Relaxed structures: Li2Te

Films of Li2Te were cut with (110), (111) or (311) faces. Each has the bulk's composition, and bare surfaces. The in-plane lattice was held at the bulk's, and all atoms relaxed.

The (110) surface of Li2Te (Fm-3m), 11.5 Å film, relaxed in PBE (GPAW):
15
Lattice="6.5217 0 0 0 4.6116 0 0 0 22.2137" pbc="T T F"
Te 3.261 2.306 6.466
Li 1.823 0 6.703
Li 4.699 0 6.703
Te 0 0 8.78
Li 1.667 2.306 8.773
Li 4.855 2.306 8.773
Li 1.636 0 11.107
Li 4.885 0 11.107
Te 3.261 2.306 11.107
Te 0 0 13.434
Li 1.667 2.306 13.441
Li 4.855 2.306 13.441
Li 1.823 0 15.511
Li 4.699 0 15.511
Te 3.261 2.306 15.748

The (110) surface of Li2Te (Fm-3m), 11.5 Å film, relaxed in PBEsol (VASP):
15
Lattice="6.4594 0 0 0 4.5675 0 0 0 22.2137" pbc="T T F"
Te 3.23 2.284 6.514
Li 1.796 0 6.731
Li 4.663 0 6.731
Te 0 0 8.806
Li 1.65 2.284 8.8
Li 4.81 2.284 8.8
Li 1.622 0 11.107
Li 4.838 0 11.107
Te 3.23 2.284 11.107
Te 0 0 13.408
Li 1.65 2.284 13.414
Li 4.81 2.284 13.414
Li 1.796 0 15.483
Li 4.663 0 15.483
Te 3.23 2.284 15.7

The (111) surface of Li2Te (Fm-3m), 11.3 Å film, relaxed in PBE (GPAW):
9
Lattice="4.6116 -0.0001 0 -2.3057 3.9938 0 0 0 22.4034" pbc="T T F"
Li 0 0 6.757
Te 0 2.662 7.391
Li 2.306 1.331 8.403
Li 0 2.662 10.236
Te 2.306 1.331 11.202
Li 0 0 12.168
Li 2.306 1.331 14.001
Te 0 0 15.012
Li 0 2.662 15.646

The (111) surface of Li2Te (Fm-3m), 11.3 Å film, relaxed in PBEsol (VASP):
9
Lattice="4.5675 -0.0001 0 -2.2836 3.9556 0 0 0 22.4034" pbc="T T F"
Li 0 0 6.777
Te 0 2.637 7.431
Li 2.284 1.318 8.429
Li 0 2.637 10.248
Te 2.284 1.318 11.202
Li 0 0 12.156
Li 2.284 1.318 13.975
Te 0 0 14.972
Li 0 2.637 15.626

The (311) surface of Li2Te (Fm-3m), 11.8 Å film, relaxed in PBE (GPAW):
18
Lattice="4.6116 -0.0001 0 -2.3055 7.6475 0 0 0 23.8039" pbc="T T F"
Li 0.018 6.769 6.797
Te -0.002 4.228 6.896
Li 0.001 1.878 8.023
Li 2.305 3.801 8.216
Te 2.307 0.713 8.923
Li -0.002 5.437 9.419
Li 2.306 7.588 10.456
Te 2.305 4.859 10.949
Li 2.307 2.101 11.395
Li -0.001 4.156 12.409
Te 0.002 1.397 12.855
Li 2.306 6.316 13.348
Li 2.308 0.819 14.384
Te 0 5.543 14.881
Li 0.002 2.455 15.588
Li 2.305 4.378 15.781
Te 2.308 2.029 16.907
Li -0.017 7.135 17.007

The (311) surface of Li2Te (Fm-3m), 11.8 Å film, relaxed in PBEsol (VASP):
18
Lattice="4.5675 -0.0001 0 -2.2835 7.5743 0 0 0 23.8039" pbc="T T F"
Li 0.021 6.719 6.82
Te -0.002 4.191 6.95
Li 0.001 1.859 8.063
Li 2.282 3.752 8.27
Te 2.284 0.708 8.959
Li -0.002 5.397 9.445
Li 2.284 7.515 10.47
Te 2.283 4.812 10.959
Li 2.285 2.081 11.402
Li -0.001 4.116 12.402
Te 0.002 1.384 12.845
Li 2.284 6.255 13.334
Li 2.286 0.8 14.359
Te 0 5.489 14.845
Li 0.002 2.445 15.534
Li 2.284 4.338 15.741
Te 2.287 2.006 16.853
Li -0.02 7.052 16.983
